Crystal record: BaSr3VO6 (R-3c)

The starting structure is that of Sr4IrO6 (R-3c), with Ir replaced by V, and the Sr on one of its sites replaced by Ba.

VASP relaxed the atoms and the lattice in PBE+U, with PBE PAW potentials (O, V_pv, Sr_sv, Ba_sv_GW), a 520 eV cutoff, Gaussian smearing of 0.05 eV, U = 3.25 eV on V d and 3×3×3 k-points along the computed cell's own vectors. r2SCAN was run once at that geometry, with no U, from the same starting spins. The spins are collinear and spin–orbit coupling is left out, so no moment has an orbital part. An atom's moment is the part within a sphere round it, so the atoms' moments needn't add up to the cell's. In a test, such moments on V to Ni lay typically 0.2 to 0.4 μB from measured ordered moments. In a test, a search of spin orders like the one below ended with antiparallel spins for three in four known antiferromagnets, and with parallel ones for seven in eight ferromagnets.

Computing times, on virtual CPUs of a shared Intel Xeon server
Method | k-points | Work | Runs | Total CPU time
PBE+U (VASP) | 3×3×3 | 1 cell of 22 atoms, relaxed | 4 | 33 min
r2SCAN (VASP) | 3×3×3 | 1 cell of 22 atoms, fixed geometry | 1 | 22 min
A total includes any relaxation, mostly from another method's geometry, and further runs for band edges, spin states, other properties or references, whose cells and meshes can differ.

A machine-learned potential finds that the relaxed structure, once disturbed, distorts and gains about 5 meV per atom or more. The PBE+U formation energy is against the pure elements, each relaxed by the same method but with no U on V. It includes the fitted corrections of Wang et al. (2021) that the Materials Project uses: −0.687 eV for each O and −1.700 eV for each V. In a test on known compounds, such values lay typically 0.05 eV per atom from measured enthalpies, and over 0.18 in one case of ten. It doesn't show whether the crystal is stable against other compounds.

The crystal is trigonal, R-3c (No. 167, hexagonal axes), with a = 9.805 Å, c = 12.456 Å. These and the sites are of the conventional cell, and the computed one has 22 atoms.

Element | Site | Position | Spin moment in PBE+U (μB) | Spin moment in r2SCAN (μB)
O | 36f | 0.1835, 0.0296, 0.0908 | −0.01 | −0.01
V | 6b | 0, 0, 0 | 0.98 | 0.95
Sr | 18e | 0, 0.3713, 1/4 | 0.00 | 0.00
Ba | 6a | 0, 0, 1/4 | 0.00 | 0.00

Net spin moment of the 22-atom cell: PBE+U gives 2.00 μB, r2SCAN gives 1.99 μB
Formation energy: PBE+U gives −2.914 eV/atom
Volume: PBE+U gives 15.71 Å³ per atom

In PBE+U the state given has parallel spins, and a gap at the computed k-points. Its spins started with sizes of 3 μB on V. The crystal was first relaxed from a start with parallel spins, and one other pattern of signs was then tried at that geometry. The first state is the one given. The other had antiparallel spins that cancel, and lay within 1 meV per atom of V of it, above or below. So small a difference leaves the true order open. The relaxation kept the symmetry of the atoms and their starting spins. Any distortions of under 0.02 Å were then averaged out.